Crystal record: Pb2HgSn2Se5 (R3m)

This crystal was modelled from Pb2CdSn2Se5 (R3m; itself made from PbSe by substitution) by replacing Cd by Hg.

Method
We optimised the atoms and lattice with plane-wave r2SCAN, keeping the symmetry. For comparison we relaxed it with the hybrid HSE06.

Computing times, on virtual CPUs of a shared AMD EPYC server
Method | k-points | One run
r2SCAN | 9×9×9 | 3.4 min on 2 CPUs
r2SCAN+rVV10 | 9×9×9 | 1.7 min on 2 CPUs
HSE06 | 4×4×4 | 85 s on 4 CPUs
HISS | 4×4×4 | 61 s on 4 CPUs
One run is the wall time to compute the 10-atom cell from scratch, at fixed geometry with those k-points, plus any analysis of its bands, orbitals and charges, which differs between methods. Semilocal runs correct the energies, forces and stresses of HSE06 and HISS for a coarse k-mesh, and a single run's time leaves them out.

A machine-learned potential finds that this structure, once disturbed, distorts and gains at least 18 meV per atom. Spin-orbit coupling is left out of the properties listed below, though the crystal holds Hg and Pb. The HSE06 k-mesh is coarse, which can put its gap about 0.05 eV off.

Structure
The crystal is trigonal (R3m). Its primitive cell in JSON:
{"lattice_angstrom": [[-2.1395, 3.7057, 0.0], [2.1395, 3.7057, 0.0], [0.0, -2.4705, -17.246]], "species": ["Se", "Se", "Se", "Se", "Se", "Hg", "Sn", "Sn", "Pb", "Pb"], "fractional": [[0.701, 0.701, 0.1031], [0.1048, 0.1048, 0.3143], [0.4988, 0.4988, 0.4965], [0.8975, 0.8975, 0.6924], [0.2971, 0.2971, 0.8912], [0.8019, 0.8019, 0.4058], [0.1977, 0.1977, 0.5932], [0.5978, 0.5978, 0.7933], [0.9999, 0.9999, 0.9997], [0.4036, 0.4036, 0.2107]]}

Properties
Property | Method and value
Band gap (eV) | r2SCAN gives 0.19, HSE06 gives 0.41
Formation energy (eV/atom) | r2SCAN gives −0.453, HSE06 gives −0.415
Volume per atom (Å³) | r2SCAN gives 27.35, HSE06 gives 27.25
Harmonic-mean electron mass (m_e) | HSE06 gives 0.144

The hybrid HISS in a DFT program disagrees on the band gap, giving 0.86 eV.

Stability
At 0 K, r2SCAN finds a vibration that is very soft or unstable, though PBEsol in a DFT program finds no imaginary vibration at the zone centre.